Relaxed structures from a DFT study of Y on Pb's site in PbZrO3 (Pbam)

They can include metastable forms and reference structures, such as a clean host or a free molecule. Learned potentials proposed many of the starting structures, and made any amorphous part.

A periodic cell (O96Pb31YZr32, atomic moments summing to 0.6 μB), relaxed in r2SCAN:
160
Lattice="0 11.8259 -8.2202 0 -11.8259 -8.2202 -11.8314 0 -8.2202" pbc="T T T"
Zr -10.305 -1.427 -22.562
O -9.108 0.261 -22.277
Y -10.785 1.503 -20.553
O -10.458 -1.894 -20.549
O -10.131 3.783 -20.547
O -9.265 0.45 -19.13
O -5.946 0.014 -18.86
O -11.817 -5.896 -18.644
Zr -10.248 -1.355 -18.552
Zr -10.409 -7.379 -18.487
Zr -7.53 1.427 -18.54
Zr -10.368 4.412 -18.514
O -11.526 2.691 -18.411
O -9.073 -3.081 -18.269
O -6.123 -2.799 -18.323
O -5.726 2.818 -18.281
O -8.605 3.149 -18.211
Pb -7.336 -1.428 -16.659
Pb -7.627 -7.438 -16.459
Pb -10.091 -4.344 -16.48
O -10.605 -1.062 -16.482
O -4.731 -1.146 -16.452
O -7.134 1.169 -16.457
Pb -4.735 1.528 -16.509
O -10.097 4.69 -16.457
Pb -10.581 -10.301 -16.439
O -10.082 -7.12 -16.417
O -7.691 -4.78 -16.432
Pb -10.589 1.568 -16.407
Pb -7.629 4.358 -16.427
O -7.698 7.048 -16.446
Pb -10.066 7.483 -16.405
O -9.049 -3.077 -14.65
O -3.076 -3.042 -14.685
O -8.999 8.843 -14.669
O -8.583 -8.657 -14.633
O -11.604 2.791 -14.567
O -5.707 2.812 -14.647
O -8.654 3.115 -14.591
O -2.711 3.14 -14.589
O -11.503 -9.152 -14.469
Zr -7.464 -10.363 -14.372
Zr -10.368 -7.41 -14.364
Zr -4.502 -7.368 -14.391
Zr -7.336 -4.419 -14.384
O -5.958 -2.958 -14.416
Zr -10.289 -1.454 -14.383
Zr -4.408 -1.474 -14.422
Zr -7.437 1.465 -14.381
Zr -1.547 1.46 -14.382
Zr -4.49 4.443 -14.382
Zr -10.407 4.472 -14.384
Zr -7.339 7.367 -14.382
O -6.007 -5.997 -14.229
O -8.894 0.034 -14.246
O -2.952 0.006 -14.192
O -5.919 5.905 -14.234
O -8.913 5.955 -14.054
O -2.997 -5.862 -14.019
O -5.903 0.006 -13.977
O -2.978 5.957 -14.019
O -8.927 -5.915 -13.927
O -0.023 0.006 -13.849
Pb -7.643 -7.379 -12.354
Pb -7.04 -1.499 -12.35
Pb -4.778 -10.314 -12.312
O -7.185 -9.937 -12.34
O -4.284 -7.738 -12.334
Pb -1.806 -7.345 -12.35
Pb -10.038 -4.453 -12.333
Pb -4.126 -4.41 -12.339
O -7.597 -4.068 -12.316
O -1.622 -4.089 -12.334
O -10.498 -1.806 -12.33
O -4.523 -1.808 -12.313
Pb -1.244 -1.417 -12.305
Pb -4.74 1.437 -12.34
Pb -10.679 1.512 -12.344
O -7.228 1.859 -12.329
O -1.297 1.876 -12.326
O -10.188 4.091 -12.328
O -4.295 4.096 -12.333
Pb -7.729 4.407 -12.33
Pb -1.782 4.422 -12.35
Pb -10.034 7.417 -12.25
Pb -4.098 7.366 -12.339
O -7.557 7.73 -12.331
O -4.594 10.017 -12.334
Pb -7.028 10.29 -12.308
O -0.049 -0.007 -10.776
O -8.918 -5.912 -10.693
O -2.971 5.949 -10.656
O -2.947 -5.903 -10.642
O -5.907 0.005 -10.65
O -8.88 5.924 -10.617
O -0.012 5.844 -10.478
O -5.934 -5.918 -10.433
O -8.877 0.013 -10.427
O -2.945 0.011 -10.438
O -5.908 5.918 -10.423
Zr -1.532 -10.348 -10.273
Zr -4.496 -7.369 -10.28
Zr -7.353 -4.451 -10.28
Zr -1.403 -4.417 -10.277
Zr -4.366 -1.459 -10.274
Zr -10.29 -1.449 -10.266
Zr -7.443 1.467 -10.278
Zr -1.533 1.484 -10.268
Zr -4.482 4.447 -10.284
Zr -7.328 7.366 -10.267
Zr -1.394 7.354 -10.291
Zr -4.372 10.361 -10.262
O -11.637 2.817 -10.072
O -8.669 3.11 -10.069
O -2.732 3.132 -10.061
O -2.775 -8.729 -10.03
O -9.057 -3.071 -9.983
O -3.113 -3.074 -10.004
O -6.096 -2.832 -10.037
O -0.137 -2.799 -10.021
O -5.723 2.831 -10.009
O -3.117 8.754 -10.021
O -0.159 8.984 -9.994
Pb -1.752 -7.415 -8.252
O -1.145 -10.646 -8.197
O -4.122 -7.058 -8.221
O -1.743 -4.787 -8.217
Pb -4.149 -4.365 -8.193
Pb -7.108 -1.572 -8.216
Pb -1.173 -1.541 -8.225
O -10.639 -1.054 -8.195
O -4.733 -1.135 -8.22
O -7.127 1.151 -8.211
O -1.142 1.205 -8.232
Pb -4.716 1.525 -8.203
Pb -1.74 4.422 -8.197
O -4.115 4.778 -8.221
O -1.764 7.026 -8.229
Pb -4.141 7.465 -8.225
Pb -1.217 10.28 -8.24
O -0.133 -2.853 -6.469
O -3.097 -3.06 -6.421
O -6.055 -2.867 -6.431
O -5.685 2.791 -6.403
O -2.733 3.141 -6.389
O -0.139 9.009 -6.445
Zr -1.391 -4.463 -6.159
Zr -4.368 -1.458 -6.165
Zr -1.54 1.48 -6.159
Zr -1.412 7.407 -6.161
O -0.022 -5.992 -5.955
O -2.989 0.044 -6.043
O -0.05 5.881 -6.025
O -5.99 -0.05 -5.822
O -0.031 -0.03 -5.811
O -1.599 -4.063 -4.113
Pb -1.151 -1.443 -4.095
O -1.335 1.82 -4.107
O -0.025 -0.021 -2.42
O -2.973 0.024 -2.193

A periodic cell (O96Pb31YZr32, charge +1), relaxed in r2SCAN:
160
Lattice="0 11.8259 -8.2202 0 -11.8259 -8.2202 -11.8314 0 -8.2202" pbc="T T T"
Zr -10.314 -1.44 -22.566
O -9.119 0.259 -22.197
O -10.502 -1.915 -20.553
Y -10.76 1.471 -20.564
O -10.115 3.765 -20.552
O -6.003 -0.062 -18.85
O -9.104 0.249 -18.904
Zr -10.412 -7.38 -18.493
Zr -10.313 -1.435 -18.538
Zr -7.472 1.467 -18.509
Zr -10.365 4.401 -18.518
O -11.508 2.673 -18.41
O -5.688 2.779 -18.287
O -9.017 -3.009 -18.238
O -6.065 -2.862 -18.221
O -8.596 3.152 -18.229
Pb -10.581 -10.305 -16.454
Pb -7.631 -7.446 -16.474
Pb -10.065 -4.359 -16.478
O -10.632 -1.075 -16.472
O -7.133 1.144 -16.455
Pb -4.709 1.514 -16.462
O -10.08 4.704 -16.463
O -7.702 7.041 -16.453
O -10.084 -7.129 -16.422
O -7.702 -4.785 -16.434
Pb -7.103 -1.574 -16.429
O -4.729 -1.139 -16.436
Pb -10.583 1.525 -16.436
Pb -7.632 4.387 -16.411
Pb -10.067 7.466 -16.402
O -9.05 -3.083 -14.657
O -9.003 8.828 -14.655
O -8.587 -8.666 -14.644
O -3.125 -3.087 -14.646
O -6.093 -2.847 -14.645
O -11.618 2.788 -14.579
O -5.705 2.802 -14.64
O -8.651 3.122 -14.587
O -2.719 3.123 -14.593
O -11.496 -9.165 -14.465
Zr -7.474 -10.365 -14.374
Zr -10.369 -7.421 -14.368
Zr -4.488 -7.383 -14.39
Zr -7.344 -4.457 -14.378
Zr -10.288 -1.462 -14.393
Zr -4.372 -1.473 -14.383
Zr -7.444 1.461 -14.39
Zr -1.536 1.463 -14.383
Zr -10.414 4.447 -14.395
Zr -4.489 4.444 -14.381
Zr -7.33 7.369 -14.38
O -5.926 5.891 -14.252
O -5.944 -5.948 -14.235
O -8.888 0.021 -14.229
O -2.949 -0.005 -14.209
O -8.913 5.953 -14.056
O -2.965 -5.911 -14.011
O -5.922 -0.015 -14.016
O -2.976 5.942 -14.014
O -8.914 -5.915 -13.944
O -0.017 0.005 -13.853
Pb -4.773 -10.302 -12.334
O -7.211 -9.95 -12.332
O -4.279 -7.771 -12.333
Pb -7.648 -7.396 -12.339
Pb -1.784 -7.374 -12.336
Pb -4.107 -4.457 -12.326
Pb -10.048 -4.439 -12.327
O -7.546 -4.057 -12.333
O -1.621 -4.102 -12.333
O -4.596 -1.852 -12.333
O -10.505 -1.818 -12.333
Pb -7.075 -1.472 -12.328
Pb -1.225 -1.453 -12.325
Pb -10.686 1.496 -12.335
Pb -4.768 1.473 -12.339
O -7.221 1.847 -12.334
O -1.265 1.881 -12.334
O -10.185 4.096 -12.334
O -4.305 4.077 -12.333
Pb -7.73 4.401 -12.337
Pb -1.78 4.423 -12.336
Pb -10.048 7.364 -12.324
Pb -4.1 7.365 -12.325
O -7.539 7.728 -12.333
O -4.61 9.995 -12.331
Pb -7.067 10.354 -12.317
O -0.006 0.013 -10.821
O -8.906 -5.918 -10.719
O -2.955 -5.916 -10.656
O -5.916 -0.009 -10.647
O -8.905 5.949 -10.613
O -2.969 5.935 -10.648
O -2.934 -0.019 -10.459
O -0.004 5.837 -10.497
O -5.932 -5.935 -10.428
O -0.009 -5.918 -10.43
O -8.88 0.014 -10.438
O -5.916 5.899 -10.418
Zr -1.534 -10.359 -10.277
Zr -4.487 -7.382 -10.275
Zr -7.345 -4.457 -10.287
Zr -1.418 -4.439 -10.276
Zr -10.287 -1.46 -10.273
Zr -4.372 -1.471 -10.281
Zr -7.443 1.463 -10.277
Zr -1.532 1.463 -10.286
Zr -4.487 4.439 -10.284
Zr -1.392 7.346 -10.286
Zr -7.327 7.367 -10.283
Zr -4.375 10.353 -10.277
O -11.623 2.794 -10.092
O -8.658 3.116 -10.077
O -2.729 3.111 -10.069
O -2.752 -8.724 -10.035
O -9.058 -3.088 -10.013
O -3.139 -3.098 -10.024
O -6.1 -2.84 -10.022
O -0.179 -2.796 -10.019
O -5.714 2.809 -10.022
O -3.106 8.755 -10.027
O -0.15 8.972 -9.987
Pb -1.208 10.271 -8.256
O -1.137 -10.643 -8.201
Pb -1.747 -7.431 -8.243
O -4.116 -7.07 -8.223
O -1.752 -4.797 -8.216
Pb -4.161 -4.375 -8.19
Pb -7.1 -1.579 -8.232
Pb -1.215 -1.554 -8.184
O -10.629 -1.068 -8.194
O -4.726 -1.138 -8.229
O -7.138 1.15 -8.209
O -1.139 1.173 -8.246
Pb -4.711 1.512 -8.201
Pb -1.744 4.393 -8.207
O -4.117 4.755 -8.222
O -1.754 7.027 -8.227
Pb -4.155 7.446 -8.247
O -6.052 -2.875 -6.455
O -0.144 -2.86 -6.456
O -3.099 -3.061 -6.421
O -5.685 2.771 -6.373
O -2.747 3.107 -6.412
O -0.167 9.017 -6.434
Zr -1.396 -4.477 -6.156
Zr -4.381 -1.472 -6.163
Zr -1.536 1.466 -6.172
Zr -1.417 7.386 -6.165
O -3.002 0.038 -6.054
O -0.019 5.897 -6.016
O -0.018 -5.998 -5.947
O -6.013 -0.067 -5.814
O -0.037 -0.041 -5.809
O -1.6 -4.08 -4.111
Pb -1.148 -1.461 -4.111
O -1.352 1.802 -4.115
O -0.032 -0.036 -2.418
O -2.993 0.03 -2.171

A periodic cell (O48Pb15YZr16, charge +1), relaxed in HSE06:
80
Lattice="-5.9157 0 8.2202 5.9157 0 8.2202 0 11.8259 0" pbc="T T T"
O -0.149 8.978 1.804
O 0.319 2.678 1.998
Zr 1.435 4.42 2.079
Zr -1.397 7.345 2.059
O -0.034 5.833 2.227
O -0.031 0.008 2.557
Y 1.011 1.51 4.107
O -1.282 1.856 4.107
O 1.69 3.818 4.107
Pb -1.83 4.393 4.106
Pb 1.831 7.385 4.111
O -1.641 7.68 4.107
O 1.314 9.967 4.107
Pb -1.16 10.358 4.107
O -0.031 0.009 5.658
O 2.732 0.245 5.809
O 2.893 5.937 5.766
O -3.016 5.959 5.846
O -2.996 0.036 6.026
O -0.029 5.836 5.985
Zr 1.438 4.418 6.136
Zr 1.535 10.4 6.125
Zr -1.561 1.458 6.153
Zr 4.357 1.464 6.154
O 0.315 2.681 6.216
Zr -1.395 7.344 6.156
Zr -4.378 10.379 6.16
O -2.72 3.129 6.316
O 3.236 3.159 6.371
O -3.105 8.786 6.416
O 2.844 8.847 6.414
O -0.152 8.98 6.411
O -1.193 1.263 8.204
O 4.72 1.26 8.231
Pb -4.739 1.537 8.21
Pb 1.181 1.539 8.218
Pb -1.784 4.373 8.217
Pb 4.133 4.374 8.215
O -4.169 4.62 8.24
O 1.745 4.619 8.196
O -1.766 7.062 8.217
O 4.15 7.064 8.216
Pb -4.108 7.53 8.194
Pb 1.807 7.533 8.244
Pb -1.148 10.195 8.234
Pb 4.767 10.191 8.201
O -4.709 10.719 8.249
O 1.205 10.722 8.185
O -3.069 8.848 10.021
O 2.817 8.794 10.014
O -0.104 8.907 9.955
O 0.245 2.76 10.14
O 3.201 3.133 10.118
O -2.675 3.164 10.068
Zr -1.56 1.463 10.278
Zr 4.356 1.457 10.28
Zr 1.41 4.46 10.26
Zr -1.413 7.365 10.284
Zr -4.38 10.4 10.31
Zr 1.538 10.378 10.275
O 2.914 0.042 10.41
O -0.066 5.844 10.393
O -3.184 0.246 10.625
O 2.893 5.964 10.587
O -0.133 11.723 10.561
O -3.027 5.941 10.669
Pb 1.117 1.628 12.318
O -1.296 1.82 12.326
O 1.624 4.109 12.327
Pb -1.782 4.409 12.32
Pb 1.85 7.366 12.336
O -1.611 7.729 12.327
O 1.29 10.036 12.327
Pb -1.128 10.403 12.33
O -0.132 11.724 14.095
O -0.057 5.853 14.26
Zr 1.409 4.457 14.393
Zr -1.412 7.364 14.371
O 0.238 2.765 14.521
O -0.106 8.91 14.696

A periodic cell (O48Pb15YZr16, net moment 1 μB), relaxed in HSE06:
80
Lattice="-5.9157 0 8.2202 5.9157 0 8.2202 0 11.8259 0" pbc="T T T"
O 0.32 2.669 1.974
Zr -1.377 7.389 2.045
O -0.008 8.858 2.045
Zr 1.429 4.424 2.076
O -0.085 5.781 2.252
O -0.015 11.82 2.609
Pb -1.831 4.424 4.035
Y 1.06 1.493 4.114
O -1.274 1.856 4.112
O 1.689 3.815 4.108
Pb 1.787 7.466 4.087
O -1.681 7.653 4.117
O 1.491 9.993 4.127
Pb -1.185 10.358 4.124
O 2.563 0.465 5.588
O -0.047 11.806 5.663
O 2.906 5.928 5.769
O -3.008 5.949 5.86
O -2.963 0.013 5.981
O -0.017 5.848 5.982
Zr 4.305 1.429 6.145
Zr -1.556 1.47 6.15
Zr 1.445 4.424 6.14
Zr 1.6 10.475 6.106
O 0.293 2.701 6.249
Zr -1.382 7.351 6.151
Zr -4.374 10.382 6.181
O -2.764 3.094 6.346
O 3.248 3.172 6.372
O -3.12 8.777 6.41
O -0.129 8.985 6.372
O 2.818 8.792 6.463
Pb 4.5 10.323 7.955
O -1.192 1.243 8.203
O 4.719 1.264 8.23
Pb -4.741 1.556 8.184
Pb 1.169 1.581 8.244
Pb -1.799 4.352 8.219
Pb 4.15 4.355 8.214
O -4.187 4.625 8.242
O 1.753 4.612 8.197
O 4.175 7.04 8.217
O -1.767 7.075 8.209
Pb -4.092 7.545 8.22
Pb 1.795 7.536 8.24
Pb -1.126 10.203 8.207
O -4.7 10.69 8.221
O 1.224 10.72 8.179
O 2.824 8.785 9.999
O -3.045 8.858 9.975
O -0.104 8.917 9.968
O 0.226 2.785 10.097
O 3.206 3.123 10.136
O -2.675 3.167 10.065
Zr -1.572 1.441 10.281
Zr 4.374 1.454 10.287
Zr 1.402 4.462 10.264
Zr -1.422 7.367 10.278
Zr -4.419 10.378 10.277
Zr 1.54 10.381 10.28
O 2.95 0.017 10.415
O -0.077 5.848 10.382
O -0.097 11.753 10.549
O -3.191 0.252 10.571
O 2.896 5.947 10.605
O -3.056 5.97 10.626
O -1.298 1.847 12.318
O 1.596 4.125 12.327
Pb -1.786 4.353 12.337
Pb 1.859 7.355 12.349
O -1.65 7.743 12.313
O 1.321 10.047 12.315
Pb 1.087 1.58 12.363
Pb -1.108 10.298 12.363
O -0.047 0 14.044
O -0.047 5.878 14.25
Zr 1.405 4.453 14.386
Zr -1.436 7.347 14.373
O 0.196 2.797 14.53
O -0.203 9.008 14.534

A periodic cell (O48Pb15YZr16, charge -1), relaxed in HSE06:
80
Lattice="-5.9157 0 8.2202 5.9157 0 8.2202 0 11.8259 0" pbc="T T T"
O 0.303 2.683 1.96
Zr -1.386 7.41 2.032
Zr 1.423 4.436 2.071
O 0.032 8.835 2.137
O -0.088 5.784 2.271
O -0.008 11.806 2.605
Pb -1.836 4.458 3.998
Y 1.014 1.524 4.077
O -1.297 1.847 4.1
O 1.686 3.817 4.105
Pb 1.754 7.494 4.064
O -1.694 7.653 4.121
O 1.672 9.997 4.136
Pb -1.239 10.366 4.157
O 2.429 0.653 5.581
O -0.058 11.796 5.655
O 2.925 5.906 5.763
O -2.993 5.927 5.863
O 0.002 5.853 5.987
O -2.908 11.806 5.988
Zr 4.269 1.383 6.129
Zr -1.544 1.477 6.146
Zr 1.661 10.555 6.079
Zr 1.445 4.413 6.15
Zr -1.381 7.334 6.152
Zr -4.353 10.387 6.173
O 0.253 2.732 6.254
O -0.135 8.975 6.338
O -2.801 3.06 6.38
O 3.255 3.176 6.377
O -3.113 8.75 6.417
O 2.798 8.736 6.52
Pb 4.376 10.329 7.829
Pb -4.773 1.55 8.115
O -1.199 1.24 8.201
O 4.693 1.265 8.215
Pb -1.806 4.34 8.234
Pb 4.158 4.325 8.211
O -4.19 4.631 8.244
O 1.753 4.608 8.202
O 4.2 7.003 8.227
O -1.757 7.074 8.218
Pb -4.069 7.556 8.232
Pb 1.758 7.551 8.25
Pb -1.083 10.206 8.153
O -4.611 10.638 8.225
O 1.275 10.715 8.15
Pb 1.154 1.559 8.294
O -0.069 8.899 9.915
O 2.809 8.741 10.01
O -3.04 8.839 9.972
O 0.189 2.832 10.081
O 3.19 3.103 10.127
O -2.681 3.155 10.074
Zr -1.569 1.416 10.28
Zr 4.364 1.43 10.274
Zr 1.39 4.472 10.271
Zr -1.424 7.393 10.292
Zr -4.422 10.388 10.26
Zr 1.509 10.377 10.32
O 2.955 0.006 10.388
O -0.071 5.872 10.405
O -0.007 0.005 10.497
O -3.184 0.248 10.56
O 2.917 5.927 10.628
O -3.051 5.968 10.622
O -1.283 1.804 12.321
O 1.597 4.12 12.325
Pb -1.797 4.336 12.341
Pb 1.865 7.393 12.346
O -1.696 7.771 12.328
O 1.524 10.056 12.317
Pb 1.092 1.518 12.359
Pb -1.317 10.251 12.634
O 0.082 0.076 14.075
O -0.04 5.886 14.242
Zr 1.405 4.451 14.373
Zr -1.47 7.306 14.394
O -0.229 9.038 14.43
O 0.167 2.826 14.547

A periodic cell (O48Pb15YZr16, net moment 1 μB), relaxed in HSE06:
80
Lattice="-5.9157 0 8.2202 5.9157 0 8.2202 0 11.8259 0" pbc="T T T"
O -0.144 8.976 1.841
O 0.299 2.701 1.973
Zr 1.445 4.421 2.068
Zr -1.392 7.341 2.052
O -0.014 5.848 2.216
O -0.039 11.816 2.51
Y 1.042 1.492 4.083
O -1.283 1.845 4.094
O 1.691 3.808 4.098
Pb -1.827 4.411 4.143
Pb 1.807 7.467 4.073
O -1.669 7.651 4.092
O 1.415 9.997 4.076
Pb -1.099 10.311 4.058
O -0.006 0.003 5.617
O -3.019 5.937 5.82
O 2.878 5.947 5.786
O 2.744 0.234 5.853
O -0.078 5.781 5.974
O -2.982 0.024 6.064
Zr -1.538 1.44 6.133
Zr 4.349 1.446 6.147
Zr 1.43 4.424 6.124
Zr -4.369 10.374 6.149
O 0.317 2.675 6.228
Zr -1.37 7.378 6.163
O -0.017 8.859 6.19
Zr 1.502 10.382 6.155
O -2.71 3.113 6.309
O 3.228 3.147 6.375
O -3.089 8.78 6.423
O 2.873 8.856 6.433
O -1.189 1.235 8.2
O 4.724 1.252 8.227
Pb 1.179 1.534 8.224
Pb -4.75 1.569 8.183
Pb 4.115 4.349 8.206
Pb -1.768 4.367 8.201
O -4.165 4.619 8.228
O 1.728 4.623 8.188
O -1.752 7.043 8.214
O 4.147 7.067 8.216
Pb -4.117 7.522 8.193
Pb 1.816 7.546 8.203
Pb 4.791 10.204 8.22
O 1.221 10.704 8.2
O -4.688 10.694 8.252
Pb -1.392 10.361 8.44
O -2.672 3.161 10.04
O -3.115 8.762 10.026
O 2.802 8.78 10.012
O 0.215 2.773 10.13
O 3.166 3.103 10.087
O -0.174 8.976 10.061
Zr 1.536 10.374 10.25
Zr -1.609 1.432 10.286
Zr 4.356 1.453 10.278
Zr 1.408 4.453 10.256
Zr -1.419 7.361 10.274
Zr -4.291 10.482 10.307
O 2.922 0.033 10.416
O -0.055 5.858 10.396
O 2.903 5.942 10.58
O -0.083 11.786 10.594
O -3.001 5.907 10.671
O -3.339 0.454 10.868
Pb 1.098 1.6 12.265
O -1.284 1.833 12.331
O 1.608 4.104 12.321
Pb -1.788 4.413 12.305
Pb 1.863 7.348 12.325
O -1.628 7.724 12.332
O 1.313 10.044 12.333
Pb -1.098 10.343 12.321
O -0.114 11.725 14.102
O -0.067 5.843 14.259
Zr 1.409 4.456 14.383
Zr -1.421 7.361 14.366
O 0.236 2.774 14.553
O -0.102 8.907 14.68

A periodic cell (O48Pb15YZr16, charge +1), relaxed in DD-RSH-CAM:
80
Lattice="-5.9157 0 8.2202 5.9157 0 8.2202 0 11.8259 0" pbc="T T T"
O -0.183 8.992 1.851
O 0.32 2.69 2.042
Zr 1.431 4.446 2.083
Zr -1.391 7.323 2.057
O -0.03 5.838 2.198
O -0.013 0.031 2.546
Y 0.97 1.574 4.106
O -1.299 1.847 4.107
O 1.693 3.848 4.106
Pb -1.857 4.325 4.104
Pb 1.884 7.454 4.111
O -1.663 7.65 4.108
O 1.291 9.986 4.107
Pb -1.102 10.309 4.108
O -0.012 0.031 5.668
O 2.766 0.208 5.849
O 2.905 5.924 5.814
O -3.011 5.956 5.905
O -0.026 5.841 6.014
O -2.988 0.032 6.062
Zr 4.362 1.434 6.145
Zr 1.434 4.444 6.129
Zr 1.54 10.416 6.125
Zr -1.562 1.434 6.155
O 0.32 2.691 6.171
Zr -1.388 7.321 6.159
Zr -4.376 10.404 6.164
O -2.71 3.12 6.287
O 3.237 3.138 6.335
O -3.143 8.778 6.362
O 2.804 8.822 6.358
O -0.184 8.992 6.363
O -1.192 1.385 8.205
O 4.724 1.383 8.231
Pb -4.765 1.635 8.208
Pb 1.152 1.637 8.222
Pb -1.821 4.271 8.228
Pb 4.093 4.272 8.205
O -4.19 4.482 8.241
O 1.723 4.481 8.194
O -1.753 7.203 8.218
O 4.165 7.205 8.216
Pb -4.072 7.606 8.187
Pb 1.846 7.607 8.249
Pb -1.115 10.118 8.241
Pb 4.799 10.115 8.193
O -4.708 10.601 8.249
O 1.206 10.604 8.183
O -0.142 8.928 10.017
O -2.674 3.142 10.104
O 3.209 3.123 10.149
O -3.11 8.823 10.075
O 2.778 8.784 10.066
O 0.256 2.773 10.174
Zr -1.555 1.431 10.289
Zr 4.354 1.434 10.279
Zr 1.411 4.494 10.263
Zr -1.41 7.343 10.283
Zr -4.377 10.414 10.309
Zr 1.54 10.403 10.271
O 2.923 0.037 10.374
O -0.054 5.857 10.366
O 2.902 5.958 10.527
O -0.119 11.734 10.52
O -3.151 0.208 10.586
O -3.013 5.925 10.622
Pb 1.109 1.695 12.318
O -1.293 1.804 12.327
O 1.635 4.123 12.327
Pb -1.818 4.338 12.318
Pb 1.896 7.442 12.339
O -1.64 7.696 12.327
O 1.276 10.068 12.327
Pb -1.08 10.349 12.33
O -0.119 11.733 14.136
O -0.047 5.862 14.288
Zr 1.411 4.49 14.39
Zr -1.409 7.34 14.371
O 0.25 2.777 14.488
O -0.145 8.929 14.632

A periodic cell (O48Pb15YZr16, net moment 1 μB), relaxed in DD-RSH-CAM:
80
Lattice="-5.9157 0 8.2202 5.9157 0 8.2202 0 11.8259 0" pbc="T T T"
Zr -1.397 7.403 2.037
Zr 1.396 4.463 2.082
O 0.259 2.719 2.16
O -0.112 5.776 2.217
O 0.016 8.815 2.234
O 0.104 0.032 2.588
Pb -1.795 4.418 3.741
Pb 1.699 7.77 3.93
O 1.682 4.005 4.139
O -1.752 7.406 4.134
Y 0.97 1.608 4.207
O -1.29 1.734 4.157
O 1.388 10.043 4.174
Pb -1.033 10.358 4.182
O 2.599 0.479 5.561
O -0.01 11.814 5.786
Zr 4.34 1.444 6.12
O 0.302 2.709 6.148
Zr 1.397 4.484 6.134
Zr -1.428 7.329 6.133
Zr -4.393 10.43 6.136
Zr 1.659 10.559 6.13
O -2.944 11.812 6.073
Zr -1.592 1.454 6.163
O 3.248 3.17 6.238
O -0.054 5.851 6.183
O -3.204 8.69 6.155
O -0.191 8.963 6.246
O 2.791 8.766 6.258
O -2.839 3.037 6.358
O -3.005 5.878 6.438
O 2.917 5.906 6.366
Pb 4.593 10.396 7.848
Pb 4.15 4.5 7.905
Pb -4.17 7.646 7.98
Pb 1.863 7.576 8.006
Pb -4.782 1.79 8.103
Pb -1.95 4.387 8.097
Pb -1.123 10.005 8.145
O 4.649 1.397 8.236
O -1.172 1.461 8.213
Pb 1.187 1.812 8.2
O 1.6 4.206 8.201
O -1.723 7.604 8.228
O -4.396 10.269 8.228
O 1.273 10.394 8.185
O -4.332 4.216 8.282
O 4.204 7.41 8.254
Zr -1.535 1.409 10.227
O 0.279 2.752 10.246
Zr 1.405 4.536 10.232
O -0.047 5.878 10.235
O -0.213 9.01 10.223
Zr -4.401 10.416 10.228
Zr 1.593 10.421 10.236
Zr 4.409 1.45 10.282
O -2.716 3.055 10.292
O -3.002 5.882 10.299
Zr -1.472 7.296 10.271
O 2.77 8.723 10.285
O 2.992 0 10.362
O 3.161 3.037 10.352
O 2.973 5.825 10.379
O -3.071 8.82 10.436
O -2.933 0.001 10.479
O 0.006 11.793 10.547
Pb -1.183 10.233 11.972
Pb 1.169 1.68 12.115
Pb -1.809 4.156 12.185
Pb 1.818 7.709 12.216
O -1.21 1.79 12.321
O 1.567 4.259 12.333
O -1.603 7.493 12.332
O 1.321 10.081 12.311
Zr 1.392 4.481 14.339
Zr -1.419 7.392 14.331
O -0.088 11.747 14.4
O 0.152 2.827 14.528
O -0.084 5.849 14.505
O -0.146 8.942 14.57

A periodic cell (O48Pb15YZr16, charge -1), relaxed in DD-RSH-CAM:
80
Lattice="-5.9157 0 8.2202 5.9157 0 8.2202 0 11.8259 0" pbc="T T T"
Zr -1.418 7.397 2.025
Zr 1.402 4.444 2.075
Zr 1.451 10.436 2.052
O 0.215 2.78 2.158
O -0.051 5.823 2.23
O 0.043 8.765 2.187
O 0.117 0.092 2.537
Pb -1.827 4.418 3.872
Pb 1.635 7.678 3.866
O -1.375 1.711 4.132
O 1.724 3.93 4.128
O -1.688 7.549 4.123
Y 0.925 1.704 4.177
O 1.421 10.032 4.151
Pb -1.08 10.246 4.395
O 2.484 0.577 5.335
O -0.029 11.811 5.844
O 3.003 5.824 5.882
O -2.994 5.919 5.974
Zr 4.216 1.361 6.077
O 0.219 2.776 6.067
O 0.004 5.875 6.12
O -3.203 8.709 6.125
Zr 1.73 10.629 6.089
O -2.919 11.789 6.106
Zr -1.567 1.461 6.173
Zr 1.4 4.445 6.175
Zr -1.405 7.286 6.164
O -0.241 8.992 6.209
Zr -4.389 10.419 6.177
O 3.229 3.12 6.302
O 2.823 8.793 6.329
O -2.848 3.018 6.38
Pb 4.427 10.559 7.81
Pb -4.849 1.66 7.966
Pb 1.815 7.761 8.134
O 1.293 10.317 8.147
O 4.659 1.499 8.222
O -1.209 1.584 8.219
Pb 4.086 4.217 8.179
O -4.287 4.402 8.249
O 1.728 4.439 8.211
O 4.172 7.192 8.214
O -1.744 7.504 8.216
Pb -4.134 7.812 8.228
Pb -1.079 10.101 8.23
O -4.318 10.173 8.237
Pb -1.867 4.076 8.291
Pb 1.139 1.521 8.53
O 0.066 0.036 10.126
O -2.749 3.016 10.131
O 2.781 8.734 10.127
O 2.945 0.027 10.199
O 0.282 2.801 10.218
O 3.205 3.08 10.199
O -0.205 9.014 10.172
Zr -1.575 1.357 10.31
Zr 4.408 1.412 10.293
Zr 1.41 4.545 10.256
O -0.026 5.899 10.29
Zr -1.457 7.302 10.274
O -3.147 8.71 10.304
Zr 1.572 10.392 10.28
O -2.961 11.794 10.39
O 2.995 5.835 10.539
O -2.952 5.855 10.526
O -1.181 1.625 12.31
O 1.631 4.152 12.333
O -1.557 7.669 12.313
Pb -1.125 9.985 12.294
O 1.29 10.195 12.301
Pb 1.135 1.808 12.371
Pb -1.878 4.419 12.451
Pb 1.881 7.525 12.461
O -0.013 5.921 14.294
O 0.199 2.818 14.412
Zr 1.429 4.54 14.402
Zr -1.465 7.341 14.388
O -0.229 9.037 14.379
O 0.041 0.044 14.514
